Relaxed structures: Ba2HfS4

In Ba2HfS4, every S atom was replaced by O or Te. Each began in the structure of Ba2HfS4, and the atoms and the lattice relaxed within its symmetry.

Ba2HfS4 (I4/mmm), relaxed in PBE (ABINIT):
{"group": "I4/mmm", "cell": {"a": 4.964, "c": 15.782}, "sites": [["Ba", "4e", 0, 0, 0.358], ["Hf", "2a", 0, 0, 0], ["S", "4c", 0, 0.5, 0], ["S", "4e", 0, 0, 0.1626]]}

Ba2HfO4 (I4/mmm), relaxed in PBE (ABINIT):
{"group": "I4/mmm", "cell": {"a": 4.188, "c": 13.512}, "sites": [["Ba", "4e", 0, 0, 0.3524], ["Hf", "2a", 0, 0, 0], ["O", "4c", 0, 0.5, 0], ["O", "4e", 0, 0, 0.1565]]}
